Tetragonal Pd2CoCuIn8 from first principles

Pd2CoCuIn8 was built from PdAuIn4 (P4/mmm) by replacing Au by Co, then replacing 50% of the Co by Cu in an ordered pattern.

Our DFT code relaxed the cell in r2SCAN, with our DFT code's soft PAW datasets, plane waves to 500 eV, Gaussian smearing of 0.1 eV. A copy was also relaxed with the hybrid HSE06 (our DFT code), the machine-learned potential PET-OMat-S and the hybrid HSE12s (our DFT code).

Computing times, on virtual CPUs of a shared AMD EPYC server
Method | k-points | One run
r2SCAN (our DFT code) | 5×5×5 | 57 s on 1 CPU
MS-B86bl (VASP) | 5×5×5 | not given
r2SCAN+rVV10 (our DFT code) | 5×5×5 | 35 s on 1 CPU
HSE06 (our DFT code) | 5×5×5 | 46 s on 8 CPUs
HSE12s (our DFT code) | 5×5×5 | 66 s on 8 CPUs
PET-OMat-S | n/a | under 1 s on 1 CPU
PBEsol+DMFT (w2dynamics) | 6×6×6 | not given
One run is the wall time to compute the 12-atom cell from scratch, at fixed geometry with those k-points, plus any analysis of its bands, orbitals and charges, which differs between methods. DMFT's k-points and times are for primitive cells, which can have fewer atoms, and one run covers its bands and all the iterations of its loop.

r2SCAN: This metal's shear constants change too much with the k-mesh or smearing to give. The properties listed below are for a state with no moment on Co. HSE06 tends to make a metal's bands too wide and its moments too large, so a GGA is often nearer to measurement. HSE12s tends to make a metal's bands too wide and its moments too large, so a GGA is often nearer to measurement. HSE12s is a refit of the screened hybrid HSE06, with more exact exchange of half the range. The density of states is a broadened average over interpolated bands, and can be 20% or more from the value at the Fermi level itself.

The crystal is tetragonal (I4/mmm). Its primitive cell in extended XYZ format, in Å:
12
Lattice="-4.4524 4.4524 0 -4.4524 -4.4524 0 4.4524 0 6.3299" pbc="T T T"
Pd 0 0 0
Pd -4.452 0 0
In -4.498 -2.226 1.635
In -4.406 2.226 1.635
In -0.046 2.226 4.694
In 0.046 -2.226 4.694
In -6.679 -0.046 1.635
In -2.226 0.046 1.635
In 2.226 -0.046 4.694
In -2.226 0.046 4.694
Cu -2.226 -2.226 3.165
Co -2.226 2.226 3.165

Property | r2SCAN | HSE06 | PET-OMat-S | HSE12s
Formation energy (eV/atom) | −0.239 | −0.227 | −0.186 | n/a
Volume per atom (Å³) | 20.91 | 21.02 | 21.60 | 20.99
Bulk modulus (GPa) | 87 | 83 | 70 | 82
Density of states within 0.4 eV of E_F (states/eV per atom) | 0.43 | 0.35 | n/a | 0.35
Shear modulus (GPa) | n/a | 31 | 23 | n/a
Debye temperature from elasticity (K) | n/a | 234 | 205 | n/a

It has no band gap in r2SCAN, and the states at the Fermi level are mainly In p and Co d. It has none in HSE06 or HSE12s either. Dynamical mean-field theory (PBEsol+DMFT in w2dynamics; U = 7.3 eV and J = 0.88 eV on Co d) describes the paramagnet at 600 K. Such results depend on U and J. The paramagnet is a Fermi liquid. It has a mass enhancement of 1.2 and no large unscreened d moment.

At 0 K, PBEsol in our DFT code finds no imaginary vibration at the zone centre.